YIn2Ga2N5 (Imm2)

This crystal was derived from ScIn2Ga2N5 (Imm2; itself made from InN by substitution) by replacing Sc by Y.

How was it computed?
We optimised the atoms and lattice with plane-wave r2SCAN in our DFT code, keeping the symmetry. For comparison we relaxed it with the hybrid HSE06 (our DFT code).

Computing times, on virtual CPUs of a shared AMD EPYC server
Method | k-points | One run
r2SCAN (our DFT code) | 7×7×7 | 1.9 min on 1 CPU
r2SCAN+D3(BJ)-ATM+SOC (our DFT code) | 7×7×7 | 1.8 min on 2 CPUs
B1WC (VASP) | 4×4×4 | not given
HSE06 (our DFT code) | 5×5×5 | 86 s on 2 CPUs
One run is the wall time to compute the 10-atom cell from scratch, at fixed geometry with those k-points, plus any analysis of its bands, orbitals and charges, which differs between methods. Semilocal runs correct the energies, forces and stresses of HSE06 (our DFT code) for a coarse k-mesh, and a single run's time leaves them out.

For the thermal conductivity, force constants were fitted to randomly displaced supercells, with k-meshes of their own, for the phonons' Boltzmann equation with three-phonon, four-phonon and isotope scattering. The crystal is perfect, ordered and at its 0 K volume, and conduction and scattering by electrons are left out. With r2SCAN or PBEsol, half of about 90 measured crystals came within a fifth and nine in ten within a factor of 2, not counting the softest and most anharmonic, for which no value is given. A random alloy can conduct several times less than an ordered one, and tens of times less if its masses differ widely. A learned potential lacks long-range dipole forces, and is typically 10 to 25% from DFT. The HSE06 k-mesh is coarse, which can put its gap about 0.05 eV off.

Where are the atoms?
The crystal is orthorhombic (Imm2). Its primitive cell in POSCAR format:
YIn2Ga2N5
1.0
0 -3.4311 0
-3.4241 0 0
1.712 -1.7156 -12.1414
N Y Ga In
5 1 2 2
Direct
0.8464 0.6536 0.3071
0.2385 0.2615 0.5229
0.6549 0.8451 0.6901
0.0478 0.4522 0.9044
0.4627 0.0373 0.0746
0.4042 0.5958 0.1916
0.0055 0.9945 0.989
0.1967 0.8033 0.6067
0.7921 0.2079 0.4157
0.6011 0.3989 0.7977

What is known of its stability?
At 0 K, r2SCAN finds no imaginary vibration at the zone centre.

What does the calculation predict?
Method | Band gap (eV) | Formation energy (eV/atom) | Volume per atom (Å³) | Mean lattice thermal conductivity at 300 K (W/(m K))
r2SCAN | 0.80 | −0.533 | 14.26 | 29.0
HSE06 | 1.50 | −0.401 | 14.20 | n/a

In r2SCAN the gap is indirect; the valence edge is mainly N p. The machine-learned potential PET-MAD-S 1.6+D3(BJ) disagrees on the mean lattice thermal conductivity at 300 K, giving 40.7 W/(m K). Local-orbital PBEsol in the program CP2K disagrees on the band gap, giving 0.37 eV. The tight-binding model GFN1-xTB has no result, as its cell changes shape by over a third as it relaxes.